Relaxed structures: Cu2ZnSnS4

In Cu2ZnSnS4, every Sn atom was replaced by Ti, Zr or Hf. Each began in the structure of Cu2ZnSnS4, and the atoms and the lattice relaxed within its symmetry.

Cu2ZnTiS4 (Pmn21), relaxed in HSE06 (VASP):
{"group": "Pmn2_1", "cell": {"a": 7.56, "b": 6.512, "c": 6.246}, "sites": [["Cu", "4b", 0.2489, 0.8273, 0.9962], ["S", "2a", 0, 0.3272, 0.6419], ["S", "2a", 0, 0.6575, 0.1266], ["S", "4b", 0.2463, 0.1634, 0.1264], ["Ti", "2a", 0, 0.3294, 0.0053], ["Zn", "2a", 0, 0.6627, 0.5043]]}

Cu2ZnTiS4 (Pmn21), relaxed in r2SCAN (VASP):
{"group": "Pmn2_1", "cell": {"a": 7.522, "b": 6.469, "c": 6.213}, "sites": [["Cu", "4b", 0.2495, 0.8269, 0.9966], ["S", "2a", 0, 0.3282, 0.6365], ["S", "2a", 0, 0.6637, 0.1263], ["S", "4b", 0.2482, 0.1596, 0.1294], ["Ti", "2a", 0, 0.3299, 0.0051], ["Zn", "2a", 0, 0.6666, 0.5036]]}

Cu2ZnZrS4 (Pmn21), relaxed in PBEsol (VASP):
{"group": "Pmn2_1", "cell": {"a": 7.658, "b": 6.52, "c": 6.217}, "sites": [["Cu", "4b", 0.249, 0.1784, 0.4982], ["S", "2a", 0, 0.3354, 0.6171], ["S", "2a", 0, 0.6798, 0.1296], ["S", "4b", 0.2411, 0.8508, 0.6344], ["Zn", "2a", 0, 0.6762, 0.5038], ["Zr", "2a", 0, 0.3277, 0.0077]]}

Cu2ZnZrS4 (Pmn21), relaxed in r2SCAN (VASP):
{"group": "Pmn2_1", "cell": {"a": 7.719, "b": 6.578, "c": 6.275}, "sites": [["Cu", "4b", 0.2485, 0.1765, 0.499], ["S", "2a", 0, 0.337, 0.6177], ["S", "2a", 0, 0.678, 0.1302], ["S", "4b", 0.2418, 0.8479, 0.634], ["Zn", "2a", 0, 0.6771, 0.5034], ["Zr", "2a", 0, 0.3281, 0.0062]]}

Cu2ZnHfS4 (Pmn21), relaxed in PBEsol (VASP):
{"group": "Pmn2_1", "cell": {"a": 7.625, "b": 6.5, "c": 6.223}, "sites": [["Cu", "4b", 0.2495, 0.1779, 0.4972], ["Hf", "2a", 0, 0.3286, 0.007], ["S", "2a", 0, 0.3333, 0.6213], ["S", "2a", 0, 0.6772, 0.1301], ["S", "4b", 0.2434, 0.8487, 0.6332], ["Zn", "2a", 0, 0.6737, 0.5043]]}

Cu2ZnHfS4 (Pmn21), relaxed in r2SCAN (VASP):
{"group": "Pmn2_1", "cell": {"a": 7.677, "b": 6.555, "c": 6.277}, "sites": [["Cu", "4b", 0.2495, 0.1761, 0.4973], ["Hf", "2a", 0, 0.3291, 0.006], ["S", "2a", 0, 0.3342, 0.623], ["S", "2a", 0, 0.6746, 0.1307], ["S", "4b", 0.2443, 0.8457, 0.6324], ["Zn", "2a", 0, 0.6732, 0.5044]]}
